Trigonal Sc4InGaAl2O12 from first principles

Sc4InGaAl2O12 was built from Sc2InAlO6 (R3; itself made from In2O3 by substitution) by rearranging the Sc and In atoms into a pattern of space group R3, then replacing 50% of the In by Ga in an ordered pattern.

Method
The geometry is from PBE (VASP, 520 eV cutoff) under symmetry constraints. Single-point runs followed with the hybrid HSE06 (VASP). Values from the machine-learned potential MACE-MPA-0+D3(BJ) follow a separate relaxation.

Computing times, on virtual CPUs of a shared server
Method | k-points | One run
PBE (VASP) | 4×4×4 | 4.5 min on 1 CPU
r2SCAN (VASP) | 4×4×4 | 3.1 min on 4 CPUs
HSE06 (VASP) | 2×2×2 | 6.7 min on 4 CPUs
MACE-MPA-0+D3(BJ) | n/a | 1.1 s on 1 CPU
One run is the wall time to compute the 20-atom cell from scratch, at fixed geometry with those k-points, plus any analysis of its bands, orbitals and charges, which differs between methods.

Structure
data_Sc4InGaAl2O12
_symmetry_space_group_name_H-M 'R3'
_symmetry_Int_Tables_number 146
_cell_length_a 5.219
_cell_length_b 5.219
_cell_length_c 27.859
_cell_angle_alpha 90
_cell_angle_beta 90
_cell_angle_gamma 120
loop_
_atom_site_label
_atom_site_fract_x
_atom_site_fract_y
_atom_site_fract_z
O1 0.0442 0.3402 0.2901
O2 0.3267 0.046 0.1271
O3 0.6385 0.0269 0.207
O4 0.3174 0.367 0.0373
Al1 0 0 0.3242
Al2 0 0 0.8264
Sc1 0 0 0.1817
Sc2 0 0 0.6757
Sc3 0 0 0.0722
Ga1 0 0 0.5716
In1 0 0 0.433
Sc4 0 0 0.9309

Stability
At 0 K, MACE-MPA-0+D3(BJ) finds no imaginary vibration in a supercell of 80 atoms. Its PBE energy of mixing from Sc2InAlO6 and Sc2GaAlO6 in the R3 structure is −7 meV/atom.

Properties
Property | Method and value
Band gap (eV) | PBE gives 3.71, HSE06 gives 5.40
Formation energy (eV/atom) | PBE gives −2.895, MACE-MPA-0+D3(BJ) gives −3.139
Volume per atom (Å³) | PBE gives 10.95, MACE-MPA-0+D3(BJ) gives 10.70
Bulk modulus (GPa) | MACE-MPA-0+D3(BJ) gives 181

In PBE the gap is nearly direct in this ordered cell; the valence edge is mainly O p.